Monoclinic Li3Co3OF7 from first principles

The starting structure is Materials Project mp-761096.

VASP relaxed the atoms and the lattice in PBE+U, with PBE PAW potentials (Li_sv, O, F, Co), a 520 eV cutoff, Gaussian smearing of 0.05 eV, U = 3.32 eV on Co d and 5×5×5 k-points along the computed cell's own vectors. r2SCAN was run once at that geometry, with no U, from the same starting spins. The spins are collinear and spin–orbit coupling is left out, so no moment has an orbital part. An atom's moment is the part within a sphere round it, so the atoms' moments needn't add up to the cell's. In a test, such moments on V to Ni lay typically 0.2 to 0.4 μB from measured ordered moments. In a test, a search of spin orders like the one below ended with antiparallel spins for three in four known antiferromagnets, and with parallel ones for seven in eight ferromagnets.

Computing times, on virtual CPUs of a shared Intel Xeon server
Method | k-points | Work | Runs | Total CPU time
PBE+U (VASP) | 5×5×5 | 1 cell of 14 atoms, relaxed | 8 | 19 h
r2SCAN (VASP) | 5×5×5 | 1 cell of 14 atoms, fixed geometry | 1 | 3.2 h
A total includes any relaxation, mostly from another method's geometry, and further runs for band edges, spin states, other properties or references, whose cells and meshes can differ.

The PBE+U formation energy is against the pure elements, each relaxed by the same method but with no U on Co. It includes the fitted corrections of Wang et al. (2021) that the Materials Project uses: −0.687 eV for each O, −0.462 eV for each F and −1.638 eV for each Co. In a test on known compounds, such values lay typically 0.05 eV per atom from measured enthalpies, and over 0.18 in one case of ten. It doesn't show whether the crystal is stable against other compounds.

The crystal is monoclinic (Cm). Its 14-atom cell in JSON:
{"lattice_angstrom": [[5.1773, -3.0523, -0.0029], [5.1773, 3.0523, -0.0029], [-3.4098, 0.0, 4.9507]], "species": ["Li", "Li", "Li", "O", "F", "F", "F", "F", "F", "F", "F", "Co", "Co", "Co"], "fractional": [[0.3871, 0.3871, 0.6542], [0.9943, 0.9943, 0.0013], [0.374, 0.374, 0.1179], [0.6172, 0.6172, 0.8352], [0.1343, 0.1343, 0.8821], [0.1269, 0.1269, 0.4084], [0.616, 0.616, 0.3676], [0.618, 0.1449, 0.3757], [0.1449, 0.618, 0.3757], [0.6029, 0.1349, 0.8694], [0.1349, 0.6029, 0.8694], [0.7446, 0.7446, 0.2136], [0.8728, 0.3831, 0.6408], [0.3831, 0.8728, 0.6408]]}

Spin moments in μB, in the same order of atoms:
PBE+U: 0.00 0.00 0.00 0.07 0.00 0.00 0.03 0.06 0.01 −0.03 0.03 2.72 2.76 −2.73
r2SCAN: 0.00 0.00 0.00 0.10 0.00 0.00 0.04 0.07 0.01 −0.04 0.04 2.66 2.72 −2.68

Net spin moment of the 14-atom cell: PBE+U gives 3.00 μB, r2SCAN gives 3.00 μB
Formation energy: PBE+U gives −2.531 eV/atom
Volume: PBE+U gives 11.17 Å³ per atom

In PBE+U the state given has antiparallel spins that don't cancel, and a gap at the computed k-points. Its spins started with sizes of 4 μB on Co. The crystal was first relaxed from a start with parallel spins, and two other patterns of signs were then tried at that geometry. The lower lay 14 meV per atom of Co below the first state, so it was relaxed in its turn and is the one given. The first had parallel spins, with a net moment of 9.00 μB for this cell. An order that wasn't tried may lie lower. The relaxation kept the symmetry of the atoms and their starting spins. Any distortions of under 0.02 Å were then averaged out.